Relaxed structures: MgTe

Films of MgTe with (10-10) faces were cut to different thicknesses. Each has the bulk's composition, and bare surfaces. The in-plane lattice was held at the bulk's, and all atoms relaxed.

The (10-10) surface of MgTe (P6422), 6.5 Å film, relaxed in r2SCAN (VASP):
10
Lattice="4.4454 0 0 0 10.5039 0 0 0 16.8734" pbc="T T F"
Te 1.117 7.023 6.501
Te 3.328 10.483 6.501
Mg 1.107 1.241 7.318
Mg 3.338 5.761 7.318
Te 0 3.501 8.437
Mg 0 8.753 8.437
Mg 3.338 1.241 9.556
Mg 1.107 5.761 9.556
Te 3.328 7.023 10.373
Te 1.117 10.483 10.373

The (10-10) surface of MgTe (P6422), 6.5 Å film, relaxed in PBE (VASP):
10
Lattice="4.4726 0 0 0 10.5379 0 0 0 16.8734" pbc="T T F"
Te 1.118 7.059 6.471
Te 3.354 10.504 6.471
Mg 1.122 1.236 7.319
Mg 3.351 5.789 7.319
Te 0 3.513 8.437
Mg 0 8.782 8.437
Mg 3.351 1.236 9.554
Mg 1.122 5.789 9.554
Te 3.354 7.059 10.402
Te 1.118 10.504 10.402

The (10-10) surface of MgTe (P6422), 10.3 Å film, relaxed in r2SCAN (VASP):
16
Lattice="4.4454 0 0 0 10.5039 0 0 0 20.7467" pbc="T T F"
Te 3.357 0.011 6.418
Te 1.088 6.991 6.418
Mg 1.143 1.253 7.335
Mg 3.302 5.749 7.335
Mg 0 8.753 8.249
Te 0 3.501 8.483
Mg 3.334 1.761 10.373
Mg 1.111 5.242 10.373
Te 3.334 7.014 10.373
Te 1.111 10.493 10.373
Te 2.223 3.501 12.263
Mg 2.223 8.753 12.498
Mg 1.079 1.253 13.412
Mg 3.366 5.749 13.412
Te 3.311 0.011 14.328
Te 1.135 6.991 14.328

The (10-10) surface of MgTe (P6422), 10.3 Å film, relaxed in PBE (VASP):
16
Lattice="4.4726 0 0 0 10.5379 0 0 0 20.7467" pbc="T T F"
Te 3.399 0.012 6.374
Te 1.073 7.013 6.374
Mg 1.178 1.241 7.348
Mg 3.295 5.784 7.348
Mg 0 8.782 8.229
Te 0 3.513 8.464
Mg 3.354 1.776 10.373
Mg 1.118 5.25 10.373
Te 3.354 7.041 10.373
Te 1.118 10.522 10.373
Te 2.236 3.513 12.283
Mg 2.236 8.782 12.518
Mg 1.059 1.241 13.399
Mg 3.414 5.784 13.399
Te 3.31 0.012 14.372
Te 1.163 7.013 14.372

The (10-10) surface of MgTe (P6422), 14.2 Å film, relaxed in r2SCAN (VASP):
22
Lattice="4.4454 0 0 0 10.5039 0 0 0 24.6201" pbc="T T F"
Te 3.363 0.047 6.394
Te 1.082 6.956 6.394
Mg 1.148 1.264 7.35
Mg 3.298 5.738 7.35
Mg 0 8.753 8.195
Te 0 3.501 8.55
Te 3.34 7.025 10.34
Te 1.105 10.482 10.34
Mg 3.345 1.746 10.436
Mg 1.101 5.256 10.436
Te 2.223 3.501 12.31
Mg 2.223 8.753 12.31
Mg 1.101 1.746 14.184
Mg 3.345 5.256 14.184
Te 1.105 7.025 14.28
Te 3.34 10.482 14.28
Te 0 3.501 16.07
Mg 0 8.753 16.425
Mg 3.298 1.264 17.27
Mg 1.148 5.738 17.27
Te 1.082 0.047 18.226
Te 3.363 6.956 18.226

The (10-10) surface of MgTe (P6422), 14.2 Å film, relaxed in PBE (VASP):
22
Lattice="4.4726 0 0 0 10.5379 0 0 0 24.6201" pbc="T T F"
Te 3.408 0.049 6.338
Te 1.064 6.976 6.338
Mg 1.185 1.254 7.346
Mg 3.287 5.771 7.346
Mg 0 8.782 8.165
Te 0 3.513 8.52
Te 3.361 7.051 10.326
Te 1.111 10.512 10.326
Mg 3.368 1.755 10.422
Mg 1.105 5.27 10.422
Te 2.236 3.513 12.31
Mg 2.236 8.782 12.31
Mg 1.105 1.755 14.198
Mg 3.368 5.27 14.198
Te 1.111 7.051 14.294
Te 3.361 10.512 14.294
Te 0 3.513 16.1
Mg 0 8.782 16.455
Mg 3.287 1.254 17.274
Mg 1.185 5.771 17.274
Te 1.064 0.049 18.282
Te 3.408 6.976 18.282
